Relaxed structures: Na2Cd2AsP

In Na2Cd2AsP, every Cd atom was replaced by Mg, Zn or Hg. Each began in the structure of Na2Cd2AsP, and the atoms and the lattice relaxed within its symmetry.

Na2Cd2AsP (P-4m2), relaxed in TPSS (VASP):
{"group": "P-4m2", "cell": {"a": 4.618, "c": 6.535}, "sites": [["As", "1c", 0.5, 0.5, 0.5], ["Cd", "2g", 0, 0.5, 0.7546], ["Na", "2g", 0, 0.5, 0.2452], ["P", "1a", 0, 0, 0]]}

Na2Mg2AsP (P-4m2), relaxed in PBEsol (Quantum ESPRESSO):
{"group": "P-4m2", "cell": {"a": 4.529, "c": 6.408}, "sites": [["As", "1c", 0.5, 0.5, 0.5], ["Mg", "2g", 0, 0.5, 0.7552], ["Na", "2g", 0, 0.5, 0.2467], ["P", "1a", 0, 0, 0]]}

Na2Mg2AsP (P-4m2), relaxed in TPSS (VASP):
{"group": "P-4m2", "cell": {"a": 4.565, "c": 6.459}, "sites": [["As", "1c", 0.5, 0.5, 0.5], ["Mg", "2g", 0, 0.5, 0.7555], ["Na", "2g", 0, 0.5, 0.2472], ["P", "1a", 0, 0, 0]]}

Na2Zn2AsP (P-4m2), relaxed in TPSS (VASP):
{"group": "P-4m2", "cell": {"a": 4.388, "c": 6.208}, "sites": [["As", "1c", 0.5, 0.5, 0.5], ["Na", "2g", 0, 0.5, 0.244], ["P", "1a", 0, 0, 0], ["Zn", "2g", 0, 0.5, 0.7539]]}

Na2Hg2AsP (P-4m2), relaxed in PBEsol (Quantum ESPRESSO):
{"group": "P-4m2", "cell": {"a": 4.56, "c": 6.448}, "sites": [["As", "1c", 0.5, 0.5, 0.5], ["Hg", "2g", 0, 0.5, 0.7566], ["Na", "2g", 0, 0.5, 0.2454], ["P", "1a", 0, 0, 0]]}

Na2Hg2AsP (P-4m2), relaxed in TPSS (VASP):
{"group": "P-4m2", "cell": {"a": 4.642, "c": 6.563}, "sites": [["As", "1c", 0.5, 0.5, 0.5], ["Hg", "2g", 0, 0.5, 0.754], ["Na", "2g", 0, 0.5, 0.2435], ["P", "1a", 0, 0, 0]]}

Na2Mg2AsP (P-4m2), held on the lattice of Na2Cd2AsP, relaxed in r2SCAN (VASP):
{"group": "P-4m2", "cell": {"a": 4.568, "c": 6.456}, "sites": [["As", "1c", 0.5, 0.5, 0.5], ["Mg", "2g", 0, 0.5, 0.7547], ["Na", "2g", 0, 0.5, 0.2466], ["P", "1a", 0, 0, 0]]}

Na2Mg2AsP (P-4m2), held on the lattice of Na2Cd2AsP, relaxed in PBEsol (Quantum ESPRESSO):
{"group": "P-4m2", "cell": {"a": 4.548, "c": 6.437}, "sites": [["As", "1c", 0.5, 0.5, 0.5], ["Mg", "2g", 0, 0.5, 0.7552], ["Na", "2g", 0, 0.5, 0.2467], ["P", "1a", 0, 0, 0]]}

Na2Mg2AsP (P-4m2), held on the lattice of Na2Cd2AsP, relaxed in TPSS (VASP):
{"group": "P-4m2", "cell": {"a": 4.618, "c": 6.535}, "sites": [["As", "1c", 0.5, 0.5, 0.5], ["Mg", "2g", 0, 0.5, 0.7554], ["Na", "2g", 0, 0.5, 0.2472], ["P", "1a", 0, 0, 0]]}
